Trigonal Sn2C5Si from first principles

Sn2C5Si was modelled from Sn2Ge5Si (R3m; itself made from Ge by substitution) by replacing Ge by C.

How was it computed?
We optimised the atoms and lattice with plane-wave r2SCAN in our DFT code, keeping the symmetry. For comparison we relaxed it with the machine-learned potential PET-OMAD-S.

Computing times, on virtual CPUs of a shared Intel Xeon (Granite Rapids) server
Method | k-points | One run
r2SCAN (our DFT code) | 12×12×12 | 2.9 min on 2 CPUs
r2SCAN (VASP) | 12×12×12 | not given
SCAN (VASP) | 12×12×12 | not given
PET-OMAD-S | n/a | under 1 s on 1 CPU
One run is the wall time to compute the 8-atom cell from scratch, at fixed geometry with those k-points, plus any analysis of its bands, orbitals and charges, which differs between methods.

A machine-learned potential finds that this structure, once disturbed, distorts and gains at least 266 meV per atom. The density of states is a broadened average over interpolated bands, and can be 20% or more from the value at the Fermi level itself. The formation energy's elemental references include diamond-cubic C.

Where are the atoms?
The crystal is trigonal (R3m). Its primitive cell in POSCAR format:
Sn2C5Si
1.0
1.6234 -2.8119 0
1.6234 2.8119 0
1.6234 0.9373 10.883
Si C Sn
1 5 2
Direct
0.0105 0.0209 0.9686
0.6958 0.3916 0.9127
0.7441 0.4882 0.7677
0.5058 0.0115 0.4827
0.1896 0.3792 0.4312
0.2344 0.4688 0.2969
0.4397 0.8795 0.6808
0.9302 0.8603 0.2095

What does the calculation predict?
Property | Method and value
Formation energy (eV/atom) | r2SCAN gives 1.081, PET-OMAD-S gives 1.039
Volume per atom (Å³) | r2SCAN gives 12.42, PET-OMAD-S gives 12.22
Bulk modulus (GPa) | PET-OMAD-S gives 149
Density of states at E_F (states/eV per atom) | r2SCAN gives 0.06

It has no band gap in r2SCAN.

What is known of its stability?
At 0 K, PET-OMAD-S finds it unstable, with imaginary vibration in a supercell of 32 atoms (down to 254i cm⁻¹). In r2SCAN it is unstable against its elements.